Relaxed structures: LiC

In strained LiC, one C atom in 16 was replaced by B or Al. All runs used one cell of 32 atoms, in which the atoms and the lattice normal to the strained plane relaxed.

LiC (Immm), under -1.5% of biaxial strain in the (100) plane, relaxed in PBE (GPAW):
{"group": "Immm", "cell": {"a": 3.655, "b": 4.757, "c": 5.286}, "sites": [["C", "4g", 0, 0.132, 0], ["Li", "4j", 0, 0.5, 0.2405]]}

B substituting for C in LiC (Immm), under -1.5% of biaxial strain in the (100) plane, 1 in 16, spin-polarized, relaxed in PBE (GPAW):
{"group": "Imm2", "cell": {"a": 7.347, "b": 10.572, "c": 9.513}, "sites": [["B", "2a", 0, 0, 0.4222], ["C", "2a", 0, 0, 0.0608], ["C", "2a", 0, 0, 0.5662], ["C", "2a", 0, 0, 0.9288], ["C", "2b", 0, 0.5, 0.0702], ["C", "2b", 0, 0.5, 0.4373], ["C", "2b", 0, 0.5, 0.5694], ["C", "2b", 0, 0.5, 0.9382], ["C", "8e", 0.2488, 0.2488, 0.3183], ["C", "8e", 0.2499, 0.2475, 0.1862], ["Li", "4d", 0, 0.1224, 0.7453], ["Li", "4d", 0, 0.1319, 0.2302], ["Li", "4d", 0, 0.3806, 0.7546], ["Li", "4d", 0, 0.3809, 0.2532], ["Li", "8e", 0.2463, 0.1282, 0.5057], ["Li", "8e", 0.2469, 0.3697, 0.4999]]}

Al substituting for C in LiC (Immm), under -1.5% of biaxial strain in the (100) plane, 1 in 16, spin-polarized, relaxed in PBE (GPAW):
32
Lattice="0 0 7.5532 5.2858 -4.7566 3.7766 5.2858 4.7566 3.7766" pbc="T T T"
C 2.561 -1.812 1.854
Li 1.452 0.015 1.869
C 2.977 1.775 2.253
Li 4.024 -2.199 3.788
C 5.251 -0.397 3.788
Al 3.987 0.934 3.788
C 2.977 1.775 5.322
Li 6.624 -0.084 5.436
C 2.561 -1.812 5.722
Li 1.452 0.015 5.706
Li 4.165 -0.423 5.808
C 5.37 -4.214 7.564
Li 3.977 -2.493 7.564
Li 6.529 -2.454 7.564
Li 8.795 -1.374 7.564
C 5.383 -0.731 7.564
C 5.311 0.524 7.564
Li 4.027 2.271 7.564
Li 6.594 2.26 7.564
C 5.335 4.043 7.564
Li 4.165 -0.423 9.321
C 7.914 -1.83 9.541
C 7.931 1.689 9.524
Li 9.226 0.015 9.63
Li 6.624 -0.084 9.693
C 5.341 -3.997 11.341
Li 6.487 -2.056 11.341
Li 6.477 2.337 11.341
C 5.412 4.258 11.341
C 7.914 -1.83 13.141
Li 9.226 0.015 13.052
C 7.931 1.689 13.158
